Relaxed structures: LaPt3Si

One point defect at a time was put into LaPt3Si: Si vacancy; La vacancy. The perfect cell has 30 atoms. Its lattice was held, and the atoms relaxed.

LaPt3Si (Pm), relaxed in r2SCAN:
{"group": "Pm", "cell": {"a": 4.135, "b": 4.135, "c": 5.476, "beta": 90.0}, "sites": [["La", "1b", 0.5, 0.5, 0.3097], ["Pt", "1a", 0, 0, 0.4483], ["Pt", "1a", 0.4999, 0, 0.8041], ["Pt", "1b", 0.0002, 0.5, 0.8043], ["Si", "1a", 0.9998, 0, 0.0253]]}

LaPt3Si (Pm), relaxed in PBEsol:
{"group": "Pm", "cell": {"a": 4.09, "b": 4.09, "c": 5.462, "beta": 90.0}, "sites": [["La", "1b", 0.5, 0.5, 0.6947], ["Pt", "1a", 0, 0, 0.5479], ["Pt", "1a", 0.4999, 0, 0.1977], ["Pt", "1b", 0.0002, 0.5, 0.1976], ["Si", "1a", 0.9998, 0, 0.9704]]}

A neutral Si vacancy in LaPt3Si (Pm), 30-atom cell, relaxed in r2SCAN:
29
Lattice="4.1349 4.1349 -5.4755 4.1349 -4.1349 -5.4755 -8.2699 4.1349 -5.4755" pbc="T T T"
Pt 0.004 4.135 -13.28
La -2.023 2.085 -12.584
La 2.04 2.086 -12.628
La -2.023 6.184 -12.584
Pt 1.976 4.135 -9.95
Pt -2.102 0 -9.89
Pt 2.092 0 -9.896
Pt 6.216 0 -9.864
Pt -4.133 2.057 -9.877
Pt -0.001 2.145 -9.925
Pt 4.134 2.065 -9.888
Pt -1.979 4.135 -9.912
Pt -4.133 6.213 -9.877
Pt -0.014 4.135 -7.956
Pt -0.018 0 -7.945
Pt 4.151 0 -7.886
Pt -4.125 4.135 -7.893
La 2.053 -2.065 -7.258
La 2.053 2.065 -7.258
La -2.095 2.049 -7.152
Si -0.036 0 -5.607
Si 4.167 0 -5.551
Si 0.039 4.135 -5.621
Si -4.147 4.135 -5.539
Pt 2.061 0 -4.412
Pt -4.136 1.99 -4.45
Pt -0.001 2.07 -4.412
Pt 0.002 0 -2.47
Si -0.022 0 -0.166

A neutral Si vacancy in LaPt3Si (Pm), 30-atom cell, relaxed in PBEsol:
29
Lattice="4.0898 4.0898 -5.4623 4.0898 -4.0898 -5.4623 -8.1795 4.0898 -5.4623" pbc="T T T"
Pt 0.008 4.09 -13.195
La 2.032 2.053 -12.596
La -2.016 2.054 -12.548
La -2.016 6.126 -12.548
Pt 2.07 0 -9.869
Pt 4.09 2.045 -9.855
Pt 0 2.127 -9.916
Pt -1.957 4.09 -9.892
Pt 1.957 4.09 -9.939
Pt -2.083 0 -9.844
Pt 6.153 0 -9.803
Pt -4.089 2.031 -9.824
Pt -4.089 6.149 -9.824
Pt -0.01 0 -7.96
Pt -0.004 4.09 -7.957
Pt 4.095 0 -7.882
Pt -4.076 4.09 -7.896
La 2.03 -2.04 -7.226
La 2.03 2.04 -7.226
La -2.058 2.037 -7.133
Si -0.03 0 -5.628
Si 4.115 0 -5.552
Si -4.107 4.09 -5.553
Si 0.049 4.09 -5.623
Pt -4.089 1.963 -4.454
Pt 2.035 0 -4.384
Pt 0.001 2.045 -4.392
Pt -0.014 0 -2.478
Si -0.026 0 -0.173

A neutral La vacancy in LaPt3Si (Pm), 30-atom cell, relaxed in r2SCAN:
29
Lattice="4.1349 4.1349 -5.4755 4.1349 -4.1349 -5.4755 -8.2699 4.1349 -5.4755" pbc="T T T"
Pt 0.085 4.201 -13.393
La -1.993 2.067 -12.759
La 2.07 2.067 -12.713
La -2.007 6.202 -12.676
Si 0.064 4.188 -11.098
Pt -2.042 0.043 -9.923
Pt 6.191 0.003 -9.894
Pt -4.091 2.067 -9.91
Pt -0.023 2.067 -9.936
Pt 4.125 2.067 -9.888
Pt -2.042 4.092 -9.923
Pt -4.125 6.202 -9.874
Pt 2.052 -0.003 -9.81
Pt 2.053 4.138 -9.81
Pt 4.147 0.022 -7.899
Pt -0.099 0.079 -7.881
Pt -4.05 4.069 -7.917
Pt -0.099 4.056 -7.881
La 1.989 -2.067 -7.209
La 2.008 2.067 -7.249
Si -0.064 0.046 -5.588
Si 4.134 0.01 -5.604
Si -4.071 4.082 -5.622
Si -0.064 4.089 -5.588
Pt 2.056 -0.003 -4.418
Pt -4.14 2.067 -4.358
Pt -0.009 2.067 -4.328
Pt 0.012 -0.022 -2.423
Si -0.001 -0.01 -0.128

A neutral La vacancy in LaPt3Si (Pm), 30-atom cell, relaxed in PBEsol:
29
Lattice="4.0898 4.0898 -5.4623 4.0898 -4.0898 -5.4623 -8.1795 4.0898 -5.4623" pbc="T T T"
Pt 0.088 4.16 -13.384
La -1.971 2.045 -12.704
La 2.047 2.045 -12.672
La -1.988 6.135 -12.633
Si 0.073 4.153 -11.094
Pt -2.018 0.041 -9.897
Pt 6.123 0.005 -9.852
Pt -4.054 2.045 -9.885
Pt -0.019 2.045 -9.911
Pt 4.082 2.045 -9.855
Pt -2.018 4.049 -9.897
Pt 2.029 0.002 -9.765
Pt 2.029 4.088 -9.765
Pt -4.081 6.135 -9.83
Pt 4.103 0.023 -7.895
Pt -0.105 0.088 -7.882
Pt -4.001 4.019 -7.921
Pt -0.105 4.001 -7.882
La 1.968 -2.045 -7.177
La 1.99 2.045 -7.217
Si 4.086 0.015 -5.608
Si -0.07 0.05 -5.593
Si -4.016 4.026 -5.631
Si -0.07 4.04 -5.593
Pt 2.033 -0.005 -4.39
Pt -4.099 2.045 -4.32
Pt -0.002 2.045 -4.3
Pt 0.014 -0.023 -2.432
Si -0.004 -0.015 -0.146
